Relaxed structures: Ta3Mo

Films of Ta3Mo with (100) faces were cut to different thicknesses. Each has the bulk's composition, and bare surfaces. Indices refer to the conventional cell of the ordered crystal (Pmma). On the cubic axes of the simpler crystal in which Mo and Ta aren't told apart, (100) is of the type {110}. The in-plane lattice was held at the bulk's, and all atoms relaxed.

The (100) surface of Ta3Mo (Pmma), 4.6 Å film, relaxed in r2SCAN:
8
Lattice="3.2474 0 0 0 9.2349 0 0 0 15.2992" pbc="T T F"
Ta 1.624 3.522 6.505
Ta 0 1.134 6.589
Ta 0 5.833 6.584
Mo 1.624 7.996 6.707
Mo 1.624 1.239 8.592
Ta 0 3.402 8.715
Ta 0 8.101 8.71
Ta 1.624 5.713 8.794

The (100) surface of Ta3Mo (Pmma), 4.6 Å film, relaxed in PBEsol:
8
Lattice="3.2239 0 0 0 9.1661 0 0 0 15.2992" pbc="T T F"
Ta 1.612 3.486 6.521
Ta 0 1.111 6.582
Ta 0 5.795 6.592
Mo 1.612 7.956 6.707
Mo 1.612 1.21 8.592
Ta 0 3.371 8.707
Ta 0 8.055 8.717
Ta 1.612 5.68 8.778

The (100) surface of Ta3Mo (Pmma), 6.9 Å film, relaxed in r2SCAN:
12
Lattice="3.2474 0 0 0 9.2349 0 0 0 17.5983" pbc="T T F"
Ta 1.624 3.496 6.492
Ta 0 5.87 6.533
Ta 0 1.087 6.603
Mo 1.624 8.07 6.567
Mo 1.624 1.16 8.799
Ta 0 3.413 8.799
Ta 1.624 5.747 8.799
Ta 0 8.112 8.799
Ta 0 1.087 10.996
Mo 1.624 8.07 11.031
Ta 1.624 3.496 11.106
Ta 0 5.87 11.066

The (100) surface of Ta3Mo (Pmma), 6.9 Å film, relaxed in PBEsol:
12
Lattice="3.2239 0 0 0 9.1661 0 0 0 17.5983" pbc="T T F"
Ta 1.612 3.46 6.509
Ta 0 5.816 6.539
Ta 0 1.091 6.602
Mo 1.612 8.012 6.598
Mo 1.612 1.156 8.799
Ta 0 3.392 8.799
Ta 1.612 5.707 8.799
Ta 0 8.052 8.799
Ta 0 1.091 10.996
Mo 1.612 8.012 11
Ta 1.612 3.46 11.089
Ta 0 5.816 11.059

The (100) surface of Ta3Mo (Pmma), 11.5 Å film, relaxed in r2SCAN:
20
Lattice="3.2474 0 0 0 9.2349 0 0 0 22.1966" pbc="T T F"
Ta 1.624 3.487 6.486
Ta 0 5.886 6.521
Ta 0 1.078 6.619
Mo 1.624 8.061 6.601
Mo 1.624 1.166 8.797
Ta 0 3.39 8.76
Ta 1.624 5.738 8.776
Ta 0 8.125 8.824
Ta 0 1.109 11.098
Ta 1.624 3.513 11.098
Ta 0 5.858 11.098
Mo 1.624 8.077 11.098
Mo 1.624 1.166 13.4
Ta 0 3.39 13.436
Ta 1.624 5.738 13.421
Ta 0 8.125 13.373
Ta 0 1.078 15.578
Mo 1.624 8.061 15.595
Ta 1.624 3.487 15.711
Ta 0 5.886 15.676

The (100) surface of Ta3Mo (Pmma), 11.5 Å film, relaxed in PBEsol:
20
Lattice="3.2239 0 0 0 9.1661 0 0 0 22.1966" pbc="T T F"
Ta 1.612 3.45 6.511
Ta 0 5.83 6.545
Ta 0 1.078 6.628
Mo 1.612 8.01 6.633
Mo 1.612 1.154 8.809
Ta 0 3.372 8.777
Ta 1.612 5.705 8.791
Ta 0 8.064 8.837
Ta 0 1.106 11.098
Ta 1.612 3.474 11.098
Ta 0 5.803 11.098
Mo 1.612 8.021 11.098
Mo 1.612 1.154 13.387
Ta 0 3.372 13.42
Ta 1.612 5.705 13.406
Ta 0 8.064 13.36
Ta 0 1.078 15.569
Mo 1.612 8.01 15.564
Ta 1.612 3.45 15.685
Ta 0 5.83 15.652
